Relaxed structures: Ta5Rh

Films of Ta5Rh with (110) faces were cut to different thicknesses. Each has the bulk's composition, and bare surfaces. The in-plane lattice was held at the bulk's, and all atoms relaxed.

Ta5Rh (P4/mmm), relaxed in r2SCAN+D3(BJ)-ATM:
{"group": "P4/mmm", "cell": {"a": 3.248, "c": 9.743}, "sites": [["Rh", "1d", 0.5, 0.5, 0.5], ["Ta", "1a", 0, 0, 0], ["Ta", "2g", 0, 0, 0.3395], ["Ta", "2h", 0.5, 0.5, 0.1704]]}

The (110) surface of Ta5Rh (P4/mmm), 4.6 Å film, relaxed in r2SCAN:
12
Lattice="9.7674 0 0 0 4.6029 0 0 0 15.2912" pbc="T T F"
Ta 0 2.301 6.505
Ta 3.314 2.301 6.53
Ta 6.453 2.301 6.53
Ta 1.651 0 6.638
Ta 8.117 0 6.638
Rh 4.884 0 6.727
Rh 4.884 2.301 8.565
Ta 1.651 2.301 8.653
Ta 8.117 2.301 8.653
Ta 0 0 8.786
Ta 3.314 0 8.762
Ta 6.453 0 8.762

The (110) surface of Ta5Rh (P4/mmm), 4.6 Å film, relaxed in PBEsol:
12
Lattice="9.6783 0 0 0 4.5819 0 0 0 15.2912" pbc="T T F"
Ta 0 2.291 6.535
Ta 3.285 2.291 6.538
Ta 6.393 2.291 6.538
Ta 1.643 0 6.632
Ta 8.035 0 6.632
Rh 4.839 0 6.715
Rh 4.839 2.291 8.576
Ta 1.643 2.291 8.66
Ta 8.035 2.291 8.66
Ta 0 0 8.757
Ta 3.285 0 8.754
Ta 6.393 0 8.754

The (110) surface of Ta5Rh (P4/mmm), 4.6 Å film, relaxed in r2SCAN+D3(BJ)-ATM:
12
Lattice="9.7435 0 0 0 4.5927 0 0 0 15.2912" pbc="T T F"
Ta 0 2.296 6.502
Ta 3.305 2.296 6.525
Ta 6.438 2.296 6.525
Ta 1.648 0 6.635
Ta 8.095 0 6.635
Rh 4.872 0 6.725
Rh 4.872 2.296 8.566
Ta 1.648 2.296 8.656
Ta 8.095 2.296 8.656
Ta 0 0 8.789
Ta 3.305 0 8.766
Ta 6.438 0 8.766

The (110) surface of Ta5Rh (P4/mmm), 6.9 Å film, relaxed in r2SCAN:
18
Lattice="9.7674 0 0 0 4.6029 0 0 0 17.5825" pbc="T T F"
Ta 1.604 0 6.505
Ta 8.163 0 6.505
Ta 0 2.301 6.504
Ta 3.29 2.301 6.56
Ta 6.477 2.301 6.56
Rh 4.884 0 6.742
Ta 0 0 8.791
Ta 3.29 0 8.791
Ta 6.477 0 8.791
Ta 1.663 2.301 8.791
Rh 4.884 2.301 8.791
Ta 8.105 2.301 8.791
Rh 4.884 0 10.84
Ta 3.29 2.301 11.022
Ta 6.477 2.301 11.022
Ta 1.604 0 11.078
Ta 8.163 0 11.078
Ta 0 2.301 11.078

The (110) surface of Ta5Rh (P4/mmm), 6.9 Å film, relaxed in PBEsol:
18
Lattice="9.6783 0 0 0 4.5819 0 0 0 17.5825" pbc="T T F"
Ta 1.596 0 6.517
Ta 8.082 0 6.517
Ta 0 2.291 6.52
Ta 3.261 2.291 6.567
Ta 6.417 2.291 6.567
Rh 4.839 0 6.736
Ta 0 0 8.791
Ta 3.264 0 8.791
Ta 6.415 0 8.791
Ta 1.651 2.291 8.791
Rh 4.839 2.291 8.791
Ta 8.027 2.291 8.791
Rh 4.839 0 10.847
Ta 3.261 2.291 11.015
Ta 6.417 2.291 11.015
Ta 1.596 0 11.065
Ta 8.082 0 11.065
Ta 0 2.291 11.062

The (110) surface of Ta5Rh (P4/mmm), 6.9 Å film, relaxed in r2SCAN+D3(BJ)-ATM:
18
Lattice="9.7435 0 0 0 4.5927 0 0 0 17.5825" pbc="T T F"
Ta 1.603 0 6.506
Ta 8.14 0 6.506
Ta 0 2.296 6.501
Ta 3.283 2.296 6.559
Ta 6.461 2.296 6.559
Rh 4.872 0 6.742
Ta 0 0 8.791
Ta 3.282 0 8.791
Ta 6.461 0 8.791
Ta 1.658 2.296 8.791
Rh 4.872 2.296 8.791
Ta 8.085 2.296 8.791
Rh 4.872 0 10.841
Ta 3.283 2.296 11.023
Ta 6.461 2.296 11.023
Ta 1.603 0 11.077
Ta 8.14 0 11.077
Ta 0 2.296 11.081

The (110) surface of Ta5Rh (P4/mmm), 9.2 Å film, relaxed in r2SCAN:
24
Lattice="9.7674 0 0 0 4.6029 0 0 0 19.8737" pbc="T T F"
Ta 1.646 0 6.549
Ta 8.122 0 6.549
Ta 0 2.301 6.515
Ta 3.309 2.301 6.563
Ta 6.459 2.301 6.563
Rh 4.884 0 6.74
Ta 0 0 8.783
Ta 3.302 0 8.783
Ta 6.466 0 8.783
Ta 1.65 2.301 8.771
Rh 4.884 2.301 8.842
Ta 8.117 2.301 8.771
Rh 4.884 0 11.032
Ta 1.65 0 11.103
Ta 8.117 0 11.103
Ta 0 2.301 11.091
Ta 3.302 2.301 11.091
Ta 6.466 2.301 11.091
Rh 4.884 2.301 13.134
Ta 3.309 0 13.311
Ta 6.459 0 13.311
Ta 1.646 2.301 13.324
Ta 8.122 2.301 13.324
Ta 0 0 13.359

The (110) surface of Ta5Rh (P4/mmm), 9.2 Å film, relaxed in PBEsol:
24
Lattice="9.6783 0 0 0 4.5819 0 0 0 19.8737" pbc="T T F"
Ta 0 2.291 6.543
Ta 1.633 0 6.56
Ta 8.046 0 6.56
Ta 3.278 2.291 6.578
Ta 6.401 2.291 6.578
Rh 4.839 0 6.736
Ta 0 0 8.787
Ta 3.274 0 8.786
Ta 6.404 0 8.786
Ta 1.637 2.291 8.778
Rh 4.839 2.291 8.845
Ta 8.041 2.291 8.778
Rh 4.839 0 11.029
Ta 1.637 0 11.095
Ta 8.041 0 11.095
Ta 0 2.291 11.086
Ta 3.274 2.291 11.087
Ta 6.404 2.291 11.087
Rh 4.839 2.291 13.137
Ta 0 0 13.33
Ta 3.278 0 13.296
Ta 6.401 0 13.296
Ta 1.633 2.291 13.314
Ta 8.046 2.291 13.314

The (110) surface of Ta5Rh (P4/mmm), 9.2 Å film, relaxed in r2SCAN+D3(BJ)-ATM:
24
Lattice="9.7435 0 0 0 4.5927 0 0 0 19.8737" pbc="T T F"
Ta 0 2.296 6.517
Ta 1.642 0 6.55
Ta 8.101 0 6.55
Ta 3.301 2.296 6.565
Ta 6.443 2.296 6.565
Rh 4.872 0 6.74
Ta 0 0 8.785
Ta 3.294 0 8.785
Ta 6.45 0 8.785
Ta 1.647 2.296 8.773
Rh 4.872 2.296 8.845
Ta 8.097 2.296 8.773
Rh 4.872 0 11.028
Ta 1.647 0 11.101
Ta 8.097 0 11.101
Ta 0 2.296 11.089
Ta 3.294 2.296 11.089
Ta 6.45 2.296 11.089
Rh 4.872 2.296 13.133
Ta 3.301 0 13.309
Ta 6.443 0 13.309
Ta 1.642 2.296 13.324
Ta 8.101 2.296 13.324
Ta 0 0 13.357
